Al6TeO12 (R-3)

This crystal was modelled from In6WO12 (R-3) by replacing In by Al, then replacing W by Te.

Method
We optimised the atoms and lattice with plane-wave PBEsol in VASP, keeping the symmetry. We then ran the hybrid HSE06@PBE (GPAW) on the result. For comparison we relaxed it with the machine-learned potential PET-OMat-S+D3(BJ).

Computing times, on virtual CPUs of a shared Intel Xeon server
Method | k-points | One run
PBEsol (VASP) | 4×4×4 | not given
MS2 (GPAW) | 4×4×4 | 8.1 min on 6 CPUs
HSE06@PBE (GPAW) | 2×2×2 | 96 s on 2 CPUs
PET-OMat-S+D3(BJ) | n/a | under 1 s on 1 CPU
One run is the wall time to compute the 19-atom cell from scratch, at fixed geometry with those k-points, plus any analysis of its bands, orbitals and charges, which differs between methods.

Spin-orbit coupling is left out of the properties listed below, though the crystal holds Te.

Structure
The crystal is trigonal (R-3). Its primitive cell in POSCAR format:
Al6TeO12
1.0
4.3215 2.495 -2.6857
0 -4.9901 -2.6857
-4.3215 2.495 -2.6857
O Al Te
12 6 1
Direct
0.4168 0.6009 0.8206
0.6009 0.8206 0.4168
0.8206 0.4168 0.6009
0.5832 0.3991 0.1794
0.3991 0.1794 0.5832
0.1794 0.5832 0.3991
0.9399 0.1276 0.3153
0.6847 0.0601 0.8724
0.8724 0.6847 0.0601
0.0601 0.8724 0.6847
0.3153 0.9399 0.1276
0.1276 0.3153 0.9399
0.1454 0.3464 0.602
0.3464 0.602 0.1454
0.602 0.1454 0.3464
0.8546 0.6536 0.398
0.6536 0.398 0.8546
0.398 0.8546 0.6536
0 0 0

Stability
At 0 K, PBEsol finds no imaginary vibration at the zone centre.

Properties
Property | Method and value
Band gap (eV) | PBEsol gives 3.42, HSE06@PBE gives 5.26
Formation energy (eV/atom) | PBEsol gives −2.622
Volume per atom (Å³) | PBEsol gives 9.14, PET-OMat-S+D3(BJ) gives 9.19
Mean static permittivity | PBEsol gives 12.7

In PBEsol the gap is direct; the valence edge is mainly O p; the conduction edge is mainly O p, O s and Te s.